Relaxed structures: Ba4CoNi3Ga8

In Ba4CoNi3Ga8, every Ba atom was replaced by Ca, Sc, Sr or Y. Each began in the structure of Ba4CoNi3Ga8, and the atoms and the lattice relaxed within its symmetry.

Ba4CoNi3Ga8 (Cm), relaxed in PBEsol:
{"group": "Cm", "cell": {"a": 8.126, "b": 14.099, "c": 6.23, "beta": 109.07}, "sites": [["Ba", "2a", 0.3945, 0, 0.0817], ["Ba", "2a", 0.3963, 0.5, 0.0848], ["Ba", "4b", 0.3544, 0.2499, 0.9164], ["Co", "2a", 0.2652, 0, 0.5601], ["Ga", "4b", 0.031, 0.4058, 0.6283], ["Ga", "4b", 0.0339, 0.0943, 0.6304], ["Ga", "4b", 0.217, 0.3441, 0.368], ["Ga", "4b", 0.2175, 0.1538, 0.3706], ["Ni", "2a", 0.2638, 0.5, 0.5544], ["Ni", "4b", 0.4864, 0.2501, 0.4458]]}

Ba4CoNi3Ga8 (Cm), relaxed in r2SCAN+rVV10:
{"group": "Cm", "cell": {"a": 8.145, "b": 14.104, "c": 6.324, "beta": 108.81}, "sites": [["Ba", "2a", 0.3543, 0.5, 0.9173], ["Ba", "2a", 0.3556, 0, 0.9199], ["Ba", "4b", 0.3952, 0.2499, 0.0817], ["Co", "2a", 0.4853, 0, 0.4419], ["Ga", "4b", 0.0313, 0.3457, 0.6245], ["Ga", "4b", 0.0318, 0.1563, 0.6274], ["Ga", "4b", 0.2174, 0.4062, 0.3745], ["Ga", "4b", 0.2202, 0.0938, 0.3762], ["Ni", "2a", 0.4863, 0.5, 0.4457], ["Ni", "4b", 0.2634, 0.2501, 0.5533]]}

Ba4CoNi3Ga8 (Cm), relaxed in HSE06:
{"group": "Cm", "cell": {"a": 8.22, "b": 14.345, "c": 6.293, "beta": 109.07}, "sites": [["Ba", "2a", 0.3927, 0, 0.0737], ["Ba", "2a", 0.3952, 0.5, 0.0812], ["Ba", "4b", 0.3557, 0.2502, 0.9221], ["Co", "2a", 0.2647, 0, 0.5566], ["Ga", "4b", 0.0277, 0.4067, 0.6192], ["Ga", "4b", 0.0332, 0.0934, 0.6236], ["Ga", "4b", 0.2189, 0.3438, 0.3751], ["Ga", "4b", 0.2193, 0.1535, 0.3786], ["Ni", "2a", 0.2644, 0.5, 0.5577], ["Ni", "4b", 0.4867, 0.2502, 0.4469]]}

Ca4CoNi3Ga8 (Cm), relaxed in PBEsol:
{"group": "Cm", "cell": {"a": 7.972, "b": 13.684, "c": 5.506, "beta": 111.31}, "sites": [["Ca", "2a", 0.4021, 0, 0.1115], ["Ca", "2a", 0.4044, 0.5, 0.1147], ["Ca", "4b", 0.3466, 0.2503, 0.8861], ["Co", "2a", 0.2655, 0, 0.5631], ["Ga", "4b", 0.0423, 0.4037, 0.6767], ["Ga", "4b", 0.0461, 0.0966, 0.6765], ["Ga", "4b", 0.2057, 0.3463, 0.3224], ["Ga", "4b", 0.2061, 0.1522, 0.325], ["Ni", "2a", 0.2661, 0.5, 0.5645], ["Ni", "4b", 0.4842, 0.2497, 0.4363]]}

Ca4CoNi3Ga8 (Cm), relaxed in r2SCAN+rVV10:
{"group": "Cm", "cell": {"a": 7.975, "b": 13.693, "c": 5.558, "beta": 111.08}, "sites": [["Ca", "2a", 0.3464, 0.5, 0.8878], ["Ca", "2a", 0.3484, 0, 0.8909], ["Ca", "4b", 0.4028, 0.2502, 0.1114], ["Co", "2a", 0.4845, 0, 0.4372], ["Ga", "4b", 0.0427, 0.3476, 0.6699], ["Ga", "4b", 0.043, 0.154, 0.6723], ["Ga", "4b", 0.2053, 0.4038, 0.3284], ["Ga", "4b", 0.2089, 0.096, 0.3286], ["Ni", "2a", 0.4838, 0.5, 0.4353], ["Ni", "4b", 0.2658, 0.2498, 0.5637]]}

Ca4CoNi3Ga8 (Cm), relaxed in HSE06:
{"group": "Cm", "cell": {"a": 8.018, "b": 13.948, "c": 5.563, "beta": 111.21}, "sites": [["Ca", "2a", 0.3467, 0.5, 0.8904], ["Ca", "2a", 0.3498, 0, 0.8961], ["Ca", "4b", 0.4018, 0.2504, 0.1075], ["Co", "2a", 0.4852, 0, 0.4402], ["Ga", "4b", 0.0419, 0.3484, 0.6666], ["Ga", "4b", 0.0419, 0.1542, 0.6678], ["Ga", "4b", 0.2051, 0.4039, 0.3321], ["Ga", "4b", 0.2113, 0.0957, 0.3337], ["Ni", "2a", 0.4842, 0.5, 0.4369], ["Ni", "4b", 0.265, 0.2498, 0.5607]]}

Sc4CoNi3Ga8 (Cm), relaxed in PBEsol:
{"group": "Cm", "cell": {"a": 7.968, "b": 12.82, "c": 5.113, "beta": 112.88}, "sites": [["Co", "2a", 0.2709, 0, 0.5877], ["Ga", "4b", 0.054, 0.4005, 0.7232], ["Ga", "4b", 0.0576, 0.1001, 0.7241], ["Ga", "4b", 0.1942, 0.3497, 0.2755], ["Ga", "4b", 0.1943, 0.1496, 0.2781], ["Ni", "2a", 0.2725, 0.5, 0.5872], ["Ni", "4b", 0.4782, 0.2496, 0.4133], ["Sc", "2a", 0.4107, 0, 0.144], ["Sc", "2a", 0.4143, 0.5, 0.1527], ["Sc", "4b", 0.3375, 0.2506, 0.8499]]}

Sc4CoNi3Ga8 (Cm), relaxed in r2SCAN+rVV10:
{"group": "Cm", "cell": {"a": 7.983, "b": 12.834, "c": 5.131, "beta": 112.87}, "sites": [["Co", "2a", 0.4793, 0, 0.4128], ["Ga", "4b", 0.0553, 0.1506, 0.7231], ["Ga", "4b", 0.0554, 0.3502, 0.7206], ["Ga", "4b", 0.1929, 0.4001, 0.2774], ["Ga", "4b", 0.1962, 0.0992, 0.2778], ["Ni", "2a", 0.4777, 0.5, 0.4134], ["Ni", "4b", 0.2716, 0.2495, 0.5862], ["Sc", "2a", 0.3358, 0.5, 0.8482], ["Sc", "2a", 0.3395, 0, 0.8563], ["Sc", "4b", 0.4124, 0.2505, 0.1494]]}

Sc4CoNi3Ga8 (Cm), relaxed in HSE06:
{"group": "Cm", "cell": {"a": 7.999, "b": 12.994, "c": 5.144, "beta": 112.84}, "sites": [["Co", "2a", 0.4796, 0, 0.413], ["Ga", "4b", 0.0543, 0.1503, 0.7198], ["Ga", "4b", 0.0544, 0.3508, 0.7164], ["Ga", "4b", 0.1931, 0.3999, 0.2812], ["Ga", "4b", 0.1981, 0.0992, 0.2817], ["Ni", "2a", 0.4781, 0.5, 0.4153], ["Ni", "4b", 0.2712, 0.2494, 0.5843], ["Sc", "2a", 0.3357, 0.5, 0.8513], ["Sc", "2a", 0.3418, 0, 0.8633], ["Sc", "4b", 0.4114, 0.2508, 0.1451]]}

Sr4CoNi3Ga8 (Cm), relaxed in PBEsol:
{"group": "Cm", "cell": {"a": 8.02, "b": 14.04, "c": 5.887, "beta": 109.95}, "sites": [["Co", "2a", 0.4858, 0, 0.4426], ["Ga", "4b", 0.0366, 0.3465, 0.6459], ["Ga", "4b", 0.0369, 0.1552, 0.6482], ["Ga", "4b", 0.2116, 0.4051, 0.3529], ["Ga", "4b", 0.2152, 0.0948, 0.354], ["Ni", "2a", 0.4857, 0.5, 0.443], ["Ni", "4b", 0.2639, 0.2499, 0.5559], ["Sr", "2a", 0.3501, 0.5, 0.9029], ["Sr", "2a", 0.3521, 0, 0.9053], ["Sr", "4b", 0.3989, 0.2501, 0.0961]]}

Sr4CoNi3Ga8 (Cm), relaxed in r2SCAN+rVV10:
{"group": "Cm", "cell": {"a": 8.037, "b": 14.045, "c": 5.942, "beta": 109.77}, "sites": [["Co", "2a", 0.4858, 0, 0.4429], ["Ga", "4b", 0.0356, 0.3463, 0.6418], ["Ga", "4b", 0.036, 0.1555, 0.6443], ["Ga", "4b", 0.2126, 0.4054, 0.3569], ["Ga", "4b", 0.2162, 0.0945, 0.3581], ["Ni", "2a", 0.4856, 0.5, 0.4426], ["Ni", "4b", 0.2639, 0.2499, 0.556], ["Sr", "2a", 0.3507, 0.5, 0.9047], ["Sr", "2a", 0.3523, 0, 0.9069], ["Sr", "4b", 0.3986, 0.25, 0.0944]]}

Sr4CoNi3Ga8 (Cm), relaxed in HSE06:
{"group": "Cm", "cell": {"a": 8.097, "b": 14.282, "c": 5.933, "beta": 109.94}, "sites": [["Co", "2a", 0.4864, 0, 0.4458], ["Ga", "4b", 0.0348, 0.347, 0.6382], ["Ga", "4b", 0.0352, 0.1555, 0.641], ["Ga", "4b", 0.2125, 0.4057, 0.3598], ["Ga", "4b", 0.218, 0.094, 0.3622], ["Ni", "2a", 0.4854, 0.5, 0.442], ["Ni", "4b", 0.2636, 0.2499, 0.5547], ["Sr", "2a", 0.3509, 0.5, 0.9066], ["Sr", "2a", 0.3538, 0, 0.912], ["Sr", "4b", 0.3978, 0.2502, 0.0909]]}

Y4CoNi3Ga8 (Cm), relaxed in PBEsol:
{"group": "Cm", "cell": {"a": 8.083, "b": 13.208, "c": 5.41, "beta": 112.04}, "sites": [["Co", "2a", 0.4818, 0, 0.4233], ["Ga", "4b", 0.0509, 0.3482, 0.7032], ["Ga", "4b", 0.0515, 0.1524, 0.7068], ["Ga", "4b", 0.1967, 0.4021, 0.2949], ["Ga", "4b", 0.201, 0.0975, 0.2948], ["Ni", "2a", 0.4803, 0.5, 0.4226], ["Ni", "4b", 0.269, 0.2497, 0.5764], ["Y", "2a", 0.3391, 0.5, 0.8599], ["Y", "2a", 0.342, 0, 0.8643], ["Y", "4b", 0.4094, 0.2507, 0.1388]]}

Y4CoNi3Ga8 (Cm), relaxed in r2SCAN+rVV10:
{"group": "Cm", "cell": {"a": 8.072, "b": 13.252, "c": 5.462, "beta": 111.79}, "sites": [["Co", "2a", 0.482, 0, 0.4246], ["Ga", "4b", 0.0495, 0.3479, 0.6975], ["Ga", "4b", 0.05, 0.1528, 0.7009], ["Ga", "4b", 0.1982, 0.4025, 0.3008], ["Ga", "4b", 0.2024, 0.0971, 0.3005], ["Ni", "2a", 0.4806, 0.5, 0.4236], ["Ni", "4b", 0.2687, 0.2497, 0.5752], ["Y", "2a", 0.3398, 0.5, 0.8629], ["Y", "2a", 0.3428, 0, 0.8674], ["Y", "4b", 0.4087, 0.2506, 0.1357]]}

Y4CoNi3Ga8 (Cm), relaxed in HSE06:
{"group": "Cm", "cell": {"a": 8.092, "b": 13.41, "c": 5.47, "beta": 111.84}, "sites": [["Co", "2a", 0.4824, 0, 0.4254], ["Ga", "4b", 0.0487, 0.3487, 0.6954], ["Ga", "4b", 0.0496, 0.1524, 0.6993], ["Ga", "4b", 0.1978, 0.4021, 0.3027], ["Ga", "4b", 0.2041, 0.0974, 0.3028], ["Ni", "2a", 0.4808, 0.5, 0.4245], ["Ni", "4b", 0.2684, 0.2497, 0.5741], ["Y", "2a", 0.3392, 0.5, 0.864], ["Y", "2a", 0.3443, 0, 0.8714], ["Y", "4b", 0.4081, 0.2509, 0.1332]]}

Ca4CoNi3Ga8 (Cm), held on the lattice of Ba4CoNi3Ga8, relaxed in r2SCAN:
{"group": "Cm", "cell": {"a": 8.174, "b": 14.176, "c": 6.371, "beta": 108.74}, "sites": [["Ca", "2a", 0.4041, 0, 0.1192], ["Ca", "2a", 0.4072, 0.5, 0.1269], ["Ca", "4b", 0.3443, 0.2506, 0.8762], ["Co", "2a", 0.2643, 0, 0.5584], ["Ga", "4b", 0.0324, 0.4057, 0.6366], ["Ga", "4b", 0.0368, 0.0946, 0.6399], ["Ga", "4b", 0.2152, 0.3444, 0.36], ["Ga", "4b", 0.2159, 0.1535, 0.3651], ["Ni", "2a", 0.2664, 0.5, 0.5647], ["Ni", "4b", 0.4845, 0.2499, 0.4376]]}

Ca4CoNi3Ga8 (Cm), held on the lattice of Ba4CoNi3Ga8, relaxed in PBEsol:
{"group": "Cm", "cell": {"a": 8.126, "b": 14.098, "c": 6.23, "beta": 109.07}, "sites": [["Ca", "2a", 0.4027, 0, 0.1137], ["Ca", "2a", 0.4056, 0.5, 0.1209], ["Ca", "4b", 0.3458, 0.2504, 0.8818], ["Co", "2a", 0.2648, 0, 0.5605], ["Ga", "4b", 0.0338, 0.4051, 0.6427], ["Ga", "4b", 0.0381, 0.0951, 0.6449], ["Ga", "4b", 0.2138, 0.345, 0.355], ["Ga", "4b", 0.2144, 0.153, 0.3586], ["Ni", "2a", 0.2664, 0.5, 0.5646], ["Ni", "4b", 0.4844, 0.2499, 0.4373]]}

Ca4CoNi3Ga8 (Cm), held on the lattice of Ba4CoNi3Ga8, relaxed in r2SCAN+rVV10:
{"group": "Cm", "cell": {"a": 8.145, "b": 14.105, "c": 6.323, "beta": 108.81}, "sites": [["Ca", "2a", 0.4035, 0, 0.1165], ["Ca", "2a", 0.4064, 0.5, 0.1238], ["Ca", "4b", 0.345, 0.2505, 0.8791], ["Co", "2a", 0.2646, 0, 0.5598], ["Ga", "4b", 0.033, 0.4054, 0.6389], ["Ga", "4b", 0.0373, 0.0948, 0.6419], ["Ga", "4b", 0.2146, 0.3446, 0.358], ["Ga", "4b", 0.2154, 0.1533, 0.3627], ["Ni", "2a", 0.2665, 0.5, 0.5653], ["Ni", "4b", 0.4843, 0.2499, 0.4368]]}

Ca4CoNi3Ga8 (Cm), held on the lattice of Ba4CoNi3Ga8, relaxed in HSE06:
{"group": "Cm", "cell": {"a": 8.22, "b": 14.351, "c": 6.291, "beta": 109.07}, "sites": [["Ca", "2a", 0.4011, 0, 0.1078], ["Ca", "2a", 0.4055, 0.5, 0.1192], ["Ca", "4b", 0.3468, 0.2509, 0.8864], ["Co", "2a", 0.2634, 0, 0.5554], ["Ga", "4b", 0.0312, 0.4061, 0.6344], ["Ga", "4b", 0.037, 0.0944, 0.6383], ["Ga", "4b", 0.2156, 0.3444, 0.3619], ["Ga", "4b", 0.2166, 0.1527, 0.3679], ["Ni", "2a", 0.2676, 0.5, 0.5688], ["Ni", "4b", 0.484, 0.2497, 0.4355]]}
